Relaxed structures: FePtNi2

Films of FePtNi2 with (11-20) faces were cut to different thicknesses. Each has the bulk's composition, and bare surfaces. The in-plane lattice was held at the bulk's, and all atoms relaxed.

The (11-20) surface of FePtNi2 (P-6m2), 3.9 Å film, spin-polarized, relaxed in PBE (VASP):
12
Lattice="8.3845 0 0 0 4.5674 0 0 0 15.6324" pbc="T T F"
Pt 0 3.921 6.461
Fe 4.192 3.889 6.636
Ni 2.172 0.687 6.661
Ni 6.213 0.687 6.661
Fe 4.192 1.493 7.816
Pt 0 1.654 7.816
Ni 2.232 2.945 7.816
Ni 6.152 2.945 7.816
Ni 2.172 0.687 8.972
Ni 6.213 0.687 8.972
Fe 4.192 3.889 8.997
Pt 0 3.921 9.171

The (11-20) surface of FePtNi2 (P-6m2), 5.3 Å film, spin-polarized, relaxed in PBE (VASP):
16
Lattice="8.3845 0 0 0 4.5674 0 0 0 16.9486" pbc="T T F"
Pt 0 3.861 6.419
Fe 4.192 3.921 6.654
Ni 2.193 0.688 6.775
Ni 6.192 0.688 6.775
Ni 2.201 2.99 7.732
Ni 6.184 2.99 7.732
Pt 0 1.589 7.771
Fe 4.192 1.542 7.857
Fe 4.192 3.826 9.092
Ni 2.201 0.706 9.217
Ni 6.184 0.706 9.217
Pt 0 3.873 9.178
Ni 2.193 2.972 10.174
Ni 6.192 2.972 10.174
Fe 4.192 1.637 10.295
Pt 0 1.578 10.529

The (11-20) surface of FePtNi2 (P-6m2), 6.6 Å film, spin-polarized, relaxed in PBE (VASP):
20
Lattice="8.3845 0 0 0 4.5674 0 0 0 18.2648" pbc="T T F"
Pt 0 3.879 6.449
Ni 2.197 0.691 6.735
Ni 6.187 0.691 6.735
Fe 4.192 3.891 6.664
Pt 0 1.601 7.714
Fe 4.192 1.5 7.846
Ni 2.225 2.99 7.809
Ni 6.159 2.99 7.809
Ni 2.198 0.772 9.132
Ni 6.187 0.772 9.132
Fe 4.192 3.808 9.132
Pt 0 3.859 9.132
Fe 4.192 1.5 10.418
Ni 2.225 2.99 10.456
Ni 6.159 2.99 10.456
Pt 0 1.601 10.551
Ni 2.197 0.691 11.53
Ni 6.187 0.691 11.53
Fe 4.192 3.891 11.601
Pt 0 3.879 11.815

The (11-20) surface of FePtNi2 (P-6m2), 7.9 Å film, spin-polarized, relaxed in PBE (VASP):
24
Lattice="8.3845 0 0 0 4.5674 0 0 0 19.581" pbc="T T F"
Pt 0 3.878 6.396
Fe 4.192 3.89 6.684
Ni 2.194 0.668 6.791
Ni 6.191 0.668 6.791
Pt 0 1.6 7.722
Ni 2.22 2.975 7.813
Ni 6.164 2.975 7.813
Fe 4.192 1.507 7.887
Fe 4.192 3.832 9.122
Pt 0 3.858 9.071
Ni 2.207 0.776 9.208
Ni 6.177 0.776 9.208
Ni 2.207 3.06 10.373
Ni 6.177 3.06 10.373
Fe 4.192 1.548 10.459
Pt 0 1.574 10.51
Fe 4.192 3.791 11.694
Ni 2.22 0.692 11.768
Ni 6.164 0.692 11.768
Pt 0 3.884 11.859
Ni 2.194 2.952 12.79
Ni 6.191 2.952 12.79
Fe 4.192 1.606 12.896
Pt 0 1.594 13.185
